Relaxed structures: Mn3ZnSSe3

In Mn3ZnSSe3, every Mn atom was replaced by Cu, Cd or Sn. Each began in the structure of Mn3ZnSSe3, and the atoms and the lattice relaxed within its symmetry.

Cd3ZnSSe3 (Pm), relaxed in PBE (GPAW):
{"group": "Pm", "cell": {"a": 6.954, "b": 4.238, "c": 7.34, "beta": 90.15}, "sites": [["Cd", "1a", 0.4855, 0, 0.6591], ["Cd", "1b", 0.0045, 0.5, 0.8254], ["Cd", "1b", 0.4985, 0.5, 0.1724], ["S", "1a", 0.1168, 0, 0.6511], ["Se", "1a", 0.6488, 0, 0.3344], ["Se", "1b", 0.1144, 0.5, 0.182], ["Se", "1b", 0.6203, 0.5, 0.8318], ["Zn", "1a", 0.0072, 0, 0.3438]]}

Cd3ZnSSe3 (Pm), held on the lattice of Mn3ZnSSe3, relaxed in PBE (GPAW):
{"group": "Pm", "cell": {"a": 6.704, "b": 4.109, "c": 7.097, "beta": 90.2}, "sites": [["Cd", "1a", 0.4845, 0, 0.657], ["Cd", "1b", 0.0072, 0.5, 0.8277], ["Cd", "1b", 0.4962, 0.5, 0.1717], ["S", "1a", 0.1148, 0, 0.6529], ["Se", "1a", 0.6507, 0, 0.3321], ["Se", "1b", 0.112, 0.5, 0.1839], ["Se", "1b", 0.621, 0.5, 0.8309], ["Zn", "1a", 0.0096, 0, 0.3438]]}
